Crystal record: Rb3KH2F2 (I4/mmm)

This crystal was derived from Cs2HF (P4/mmm; itself made from CsF by substitution) by replacing Cs by K, then replacing 75% of the K by Rb in an ordered pattern.

PBEsol: plane-wave DFT (our DFT code), gave the structure
revPBE: all-electron DFT (FLEUR), at the PBEsol geometry

Computing times, on virtual CPUs of a shared Intel Xeon (Granite Rapids) server
Method | k-points | One run
PBEsol (our DFT code) | 5×5×5 | 28 s on 1 CPU
revPBE (FLEUR) | 5×5×5 | not given
One run is the wall time to compute the 8-atom cell from scratch, at fixed geometry with those k-points, plus any analysis of its bands, orbitals and charges, which differs between methods.

data_Rb3KH2F2
_symmetry_space_group_name_H-M 'I4/mmm'
_symmetry_Int_Tables_number 139
_cell_length_a 5.664
_cell_length_b 5.664
_cell_length_c 11.301
_cell_angle_alpha 90
_cell_angle_beta 90
_cell_angle_gamma 90
loop_
_atom_site_label
_atom_site_fract_x
_atom_site_fract_y
_atom_site_fract_z
H1 0 0.5 0
F1 0 0 0.2416
Rb1 0 0.5 0.25
Rb2 0 0 0.5
K1 0 0 0

K has 2 F at 2.73 and 4 H at 2.83 Å.

Property | PBEsol | revPBE
Band gap (eV) | 3.28 | 3.69
Formation energy (eV/atom) | −1.428 | n/a
Volume per atom (Å³) | 22.66 | n/a
Mean static permittivity | 8.4 | n/a
Bulk modulus (GPa) | 20 | n/a
Harmonic-mean electron mass (m_e) | 0.690 | 0.709
Harmonic-mean hole mass (m_e) | 0.88 | 0.97
Mean electronic permittivity | 2.51 | n/a
Shear modulus (GPa) | 12 | n/a
Debye temperature from elasticity (K) | 234 | n/a

In PBEsol the gap is direct in this ordered cell; the valence edge is mainly H s; the conduction edge is mainly K s and Rb s. Local-orbital RPBE in the program SIESTA disagrees on the volume per atom, giving 26.34 Å³.

At 0 K, PBEsol finds no imaginary vibration at the zone centre. Its PBEsol energy of mixing from K2HF and Rb2HF in the P4/mmm structure is +3 meV/atom.